Orthorhombic GdPt2Ge from first principles

The starting structure is that of DyPt2Si (Pnma), with Dy replaced by Gd, and Si replaced by Ge.

Method
VASP relaxed the atoms and the lattice in PBE+U, with PBE PAW potentials (Ge_d, Gd, Pt), a 520 eV cutoff, Gaussian smearing of 0.1 eV, U = 6 eV on Gd f and 4×4×5 k-points along the computed cell's own vectors. The spins are collinear and spin–orbit coupling is left out, so no moment has an orbital part. An atom's moment is the part within a sphere round it, so the atoms' moments needn't add up to the cell's. In a test, a search of spin orders like the one below ended with antiparallel spins for three in four known antiferromagnets, and with parallel ones for seven in eight ferromagnets.

Computing times, on virtual CPUs of a shared server
Method | k-points | Work | Runs | Total CPU time
PBE+U (VASP) | 4×4×5 | 1 cell of 16 atoms, relaxed | 5 | 14 h
A total includes any relaxation, mostly from another method's geometry, and further runs for band edges, spin states, other properties or references, whose cells and meshes can differ.

The PBE+U formation energy is against the pure elements, each relaxed by the same method, and has no fitted corrections. In a test on known compounds, such values lay typically 0.05 eV per atom from measured enthalpies, and over 0.18 in one case of ten. It doesn't show whether the crystal is stable against other compounds.

Structure
The crystal is orthorhombic (Pnma). Its 16-atom cell in POSCAR format:
GdPt2Ge
1.0
7.4836 0 0
0 7.1044 0
0 0 5.6937
Ge Gd Pt
4 4 8
Direct
0.1193 0.75 0.1409
0.6193 0.75 0.3591
0.8807 0.25 0.8591
0.3807 0.25 0.6409
0.4731 0.75 0.8579
0.9731 0.75 0.6421
0.5269 0.25 0.1421
0.0269 0.25 0.3579
0.3146 0.5515 0.4166
0.8146 0.9485 0.0834
0.6854 0.0515 0.5834
0.1854 0.4485 0.9166
0.6854 0.4485 0.5834
0.1854 0.0515 0.9166
0.3146 0.9485 0.4166
0.8146 0.5515 0.0834

Spin moments in μB, in the same order of atoms:
PBE+U: −0.01 −0.01 −0.01 −0.01 6.90 6.90 6.90 6.90 −0.02 −0.02 −0.02 −0.02 −0.02 −0.02 −0.02 −0.02

Results
Net spin moment of the 16-atom cell: PBE+U gives 28.60 μB
Formation energy: PBE+U gives −0.978 eV/atom
Volume: PBE+U gives 18.92 Å³ per atom

In PBE+U the state given has parallel spins, and no gap or one of under 0.1 eV. Its spins started with sizes of 7 μB on Gd. The crystal was first relaxed from a start with parallel spins, and two other patterns of signs were then tried at that geometry. The first state is the one given. The nearest other had antiparallel spins that cancel, and lay 2 meV per atom of Gd above it. So small a difference leaves the true order open. The relaxation kept the symmetry of the atoms and their starting spins. Any distortions of under 0.02 Å were then averaged out.